Relaxed structures: CoSi

The amount of Ti in CoSi was varied, by putting it in place of one Co atom in cells of 32, 16 and 8 atoms. In each cell the atoms and the lattice relaxed.

CoSi (Pm-3m), spin-polarized, relaxed in AM05 (Quantum ESPRESSO):
{"group": "Pm-3m", "cell": {"a": 2.746}, "sites": [["Co", "1a", 0, 0, 0], ["Si", "1b", 0.5, 0.5, 0.5]]}

CoSi (Pm-3m), spin-polarized, relaxed in HSEsol (our DFT code):
{"group": "Pm-3m", "cell": {"a": 2.74}, "sites": [["Co", "1a", 0, 0, 0], ["Si", "1b", 0.5, 0.5, 0.5]]}

Ti substituting for Co in CoSi (Pm-3m), 6.25% Ti, spin-polarized, relaxed in r2SCAN (our DFT code) (doubtful):
{"group": "Fm-3m", "cell": {"a": 11.125}, "sites": [["Co", "4b", 0, 0, 0.5], ["Co", "8c", 0.25, 0.25, 0.25], ["Co", "24d", 0, 0.25, 0.25], ["Co", "24e", 0, 0, 0.2561], ["Si", "32f", 0.124, 0.124, 0.376], ["Si", "32f", 0.1277, 0.1277, 0.1277], ["Ti", "4a", 0, 0, 0]]}

Ti substituting for Co in CoSi (Pm-3m), 6.25% Ti, spin-polarized, relaxed in PBEsol (our DFT code):
{"group": "Fm-3m", "cell": {"a": 11.101}, "sites": [["Co", "4b", 0, 0, 0.5], ["Co", "8c", 0.25, 0.25, 0.25], ["Co", "24d", 0, 0.25, 0.25], ["Co", "24e", 0, 0, 0.2551], ["Si", "32f", 0.1243, 0.1243, 0.3757], ["Si", "32f", 0.1284, 0.1284, 0.1284], ["Ti", "4a", 0, 0, 0]]}

Ti substituting for Co in CoSi (Pm-3m), 6.25% Ti, spin-polarized, relaxed in r2SCAN+rVV10 (our DFT code) (doubtful):
{"group": "Fm-3m", "cell": {"a": 11.104}, "sites": [["Co", "4b", 0, 0, 0.5], ["Co", "8c", 0.25, 0.25, 0.25], ["Co", "24d", 0, 0.25, 0.25], ["Co", "24e", 0, 0, 0.2559], ["Si", "32f", 0.124, 0.124, 0.376], ["Si", "32f", 0.1276, 0.1276, 0.1276], ["Ti", "4a", 0, 0, 0]]}

Ti substituting for Co in CoSi (Pm-3m), 12.5% Ti, spin-polarized, relaxed in r2SCAN (our DFT code) (doubtful):
{"group": "Pm-3m", "cell": {"a": 5.602}, "sites": [["Co", "1b", 0.5, 0.5, 0.5], ["Co", "3c", 0, 0.5, 0.5], ["Co", "3d", 0, 0, 0.5], ["Si", "8g", 0.2541, 0.2541, 0.2541], ["Ti", "1a", 0, 0, 0]]}

Ti substituting for Co in CoSi (Pm-3m), 12.5% Ti, spin-polarized, relaxed in PBEsol (our DFT code):
{"group": "Pm-3m", "cell": {"a": 5.586}, "sites": [["Co", "1b", 0.5, 0.5, 0.5], ["Co", "3c", 0, 0.5, 0.5], ["Co", "3d", 0, 0, 0.5], ["Si", "8g", 0.2557, 0.2557, 0.2557], ["Ti", "1a", 0, 0, 0]]}

Ti substituting for Co in CoSi (Pm-3m), 12.5% Ti, spin-polarized, relaxed in r2SCAN+rVV10 (our DFT code) (doubtful):
{"group": "Pm-3m", "cell": {"a": 5.591}, "sites": [["Co", "1b", 0.5, 0.5, 0.5], ["Co", "3c", 0, 0.5, 0.5], ["Co", "3d", 0, 0, 0.5], ["Si", "8g", 0.254, 0.254, 0.254], ["Ti", "1a", 0, 0, 0]]}

Ti substituting for Co in CoSi (Pm-3m), 25% Ti, spin-polarized, relaxed in r2SCAN (our DFT code):
{"group": "Im-3m", "cell": {"a": 5.68}, "sites": [["Co", "6b", 0, 0, 0.5], ["Si", "8c", 0.25, 0.25, 0.25], ["Ti", "2a", 0, 0, 0]]}

Ti substituting for Co in CoSi (Pm-3m), 25% Ti, spin-polarized, relaxed in PBEsol (our DFT code):
{"group": "Im-3m", "cell": {"a": 5.668}, "sites": [["Co", "6b", 0, 0, 0.5], ["Si", "8c", 0.25, 0.25, 0.25], ["Ti", "2a", 0, 0, 0]]}

Ti substituting for Co in CoSi (Pm-3m), 25% Ti, spin-polarized, relaxed in AM05 (Quantum ESPRESSO):
{"group": "Im-3m", "cell": {"a": 5.657}, "sites": [["Co", "6b", 0, 0, 0.5], ["Si", "8c", 0.25, 0.25, 0.25], ["Ti", "2a", 0, 0, 0]]}

Ti substituting for Co in CoSi (Pm-3m), 25% Ti, spin-polarized, relaxed in r2SCAN+rVV10 (our DFT code):
{"group": "Im-3m", "cell": {"a": 5.668}, "sites": [["Co", "6b", 0, 0, 0.5], ["Si", "8c", 0.25, 0.25, 0.25], ["Ti", "2a", 0, 0, 0]]}

Ti substituting for Co in CoSi (Pm-3m), 25% Ti, spin-polarized, relaxed in HSE06 (our DFT code) (doubtful):
{"group": "Im-3m", "cell": {"a": 5.701}, "sites": [["Co", "6b", 0, 0, 0.5], ["Si", "8c", 0.25, 0.25, 0.25], ["Ti", "2a", 0, 0, 0]]}

Ti substituting for Co in CoSi (Pm-3m), 25% Ti, spin-polarized, relaxed in HSEsol (our DFT code):
{"group": "Im-3m", "cell": {"a": 5.644}, "sites": [["Co", "6b", 0, 0, 0.5], ["Si", "8c", 0.25, 0.25, 0.25], ["Ti", "2a", 0, 0, 0]]}
